Relaxed structures: PbSn

The crystal structure of PbSn was changed from P4/mmm to CsCl type, R3m or CuPt type. The composition was held, and the atoms and the lattice relaxed within each structure's symmetry.

PbSn (P4/mmm), unstable to distortion according to a learned potential, relaxed in WC (Quantum ESPRESSO):
{"group": "P4/mmm", "cell": {"a": 3.125, "c": 6.158}, "sites": [["Pb", "1b", 0, 0, 0.5], ["Sn", "1a", 0, 0, 0]]}

PbSn (P4/mmm), unstable to distortion according to a learned potential, relaxed in r2SCAN+rVV10 (VASP):
{"group": "P4/mmm", "cell": {"a": 3.141, "c": 6.176}, "sites": [["Pb", "1b", 0, 0, 0.5], ["Sn", "1a", 0, 0, 0]]}

PbSn (Pm-3m), unstable to distortion according to a learned potential, relaxed in r2SCAN (VASP):
{"group": "Pm-3m", "cell": {"a": 3.874}, "sites": [["Pb", "1b", 0.5, 0.5, 0.5], ["Sn", "1a", 0, 0, 0]]}

PbSn (Pm-3m), unstable to distortion according to a learned potential, relaxed in PBEsol (VASP):
{"group": "Pm-3m", "cell": {"a": 3.826}, "sites": [["Pb", "1b", 0.5, 0.5, 0.5], ["Sn", "1a", 0, 0, 0]]}

PbSn (Pm-3m), unstable to distortion according to a learned potential, relaxed in WC (Quantum ESPRESSO):
{"group": "Pm-3m", "cell": {"a": 3.828}, "sites": [["Pb", "1b", 0.5, 0.5, 0.5], ["Sn", "1a", 0, 0, 0]]}

PbSn (Pm-3m), unstable to distortion according to a learned potential, relaxed in r2SCAN+rVV10 (VASP):
{"group": "Pm-3m", "cell": {"a": 3.851}, "sites": [["Pb", "1b", 0.5, 0.5, 0.5], ["Sn", "1a", 0, 0, 0]]}

PbSn (R-3m), started as R3m, unstable to distortion according to a learned potential, relaxed in r2SCAN (VASP) (doubtful):
{"group": "R-3m", "cell": {"a": 4.299, "c": 11.612}, "sites": [["Pb", "3a", 0, 0, 0], ["Sn", "3b", 0, 0, 0.5]]}

PbSn (R-3m), started as R3m, unstable to distortion according to a learned potential, relaxed in PBEsol (VASP):
{"group": "R-3m", "cell": {"a": 4.23, "c": 11.651}, "sites": [["Pb", "3b", 0, 0, 0.5], ["Sn", "3a", 0, 0, 0]]}

PbSn (R-3m), started as R3m, unstable to distortion according to a learned potential, relaxed in WC (Quantum ESPRESSO):
{"group": "R-3m", "cell": {"a": 4.232, "c": 11.614}, "sites": [["Pb", "3b", 0, 0, 0.5], ["Sn", "3a", 0, 0, 0]]}

PbSn (R-3m), started as R3m, unstable to distortion according to a learned potential, relaxed in r2SCAN+rVV10 (VASP):
{"group": "R-3m", "cell": {"a": 4.27, "c": 11.566}, "sites": [["Pb", "3b", 0, 0, 0.5], ["Sn", "3a", 0, 0, 0]]}

PbSn (R-3m), started as CuPt type, relaxed in r2SCAN (VASP):
{"group": "R-3m", "cell": {"a": 3.443, "c": 17.19}, "sites": [["Pb", "3b", 0, 0, 0.5], ["Sn", "3a", 0, 0, 0]]}

PbSn (R-3m), started as CuPt type, relaxed in WC (Quantum ESPRESSO):
{"group": "R-3m", "cell": {"a": 3.429, "c": 16.721}, "sites": [["Pb", "3b", 0, 0, 0.5], ["Sn", "3a", 0, 0, 0]]}

PbSn (R-3m), started as CuPt type, relaxed in r2SCAN+rVV10 (VASP):
{"group": "R-3m", "cell": {"a": 3.422, "c": 17.093}, "sites": [["Pb", "3b", 0, 0, 0.5], ["Sn", "3a", 0, 0, 0]]}
